Computed properties of Sc2ZrHfO7 (Cmc21)

This crystal was derived from Sc2TiGeO7 (Cmc21; itself made from La2Ti2O7 by substitution) by replacing Ti by Zr, then replacing Ge by Hf.

PBE: plane-wave DFT (Quantum ESPRESSO), gave the structure
HSE06: hybrid DFT (VASP), at the PBE geometry
SevenNet-0+D3(BJ): machine-learned potential, relaxed for itself

Computing times, on virtual CPUs of a shared server
Method | k-points | One run
PBE (Quantum ESPRESSO) | 6×4×6 | 11 min on 16 CPUs
TPSS (VASP) | 6×4×6 | not given
HSE06 (VASP) | 3×2×3 | not given
SevenNet-0+D3(BJ) | n/a | under 1 s on 1 CPU
One run is the wall time to compute the 22-atom cell from scratch, at fixed geometry with those k-points, plus any analysis of its bands, orbitals and charges, which differs between methods.

A machine-learned potential finds that this structure, once disturbed, distorts and gains at least 82 meV per atom.

Band gap (eV): PBE gives 3.00, HSE06 gives 4.70
Formation energy (eV/atom): PBE gives −3.270, SevenNet-0+D3(BJ) gives −3.335
Volume per atom (Å³): PBE gives 13.30, SevenNet-0+D3(BJ) gives 12.90

In PBE the gap is indirect; the valence edge is mainly O p; the conduction edge is mainly Sc d and Zr d.

At 0 K, SevenNet-0+D3(BJ) finds it unstable, with imaginary vibration at the zone centre (down to 173i cm⁻¹).

data_Sc2ZrHfO7
_symmetry_space_group_name_H-M 'Cmc21'
_symmetry_Int_Tables_number 36
_cell_length_a 3.748
_cell_length_b 29.321
_cell_length_c 5.326
_cell_angle_alpha 90
_cell_angle_beta 90
_cell_angle_gamma 90
loop_
_atom_site_label
_atom_site_fract_x
_atom_site_fract_y
_atom_site_fract_z
O1 0 0.2108 0.9596
O2 0 0.108 0.0052
O3 0 0.6551 0.3634
O4 0 0.4575 0.1725
O5 0 0.0249 0.1768
O6 0 0.0961 0.4922
O7 0 0.2233 0.4633
Sc1 0 0.2699 0.1716
Sc2 0 0.5775 0.3477
Zr1 0 0.046 0.8097
Hf1 0 0.1609 0.2335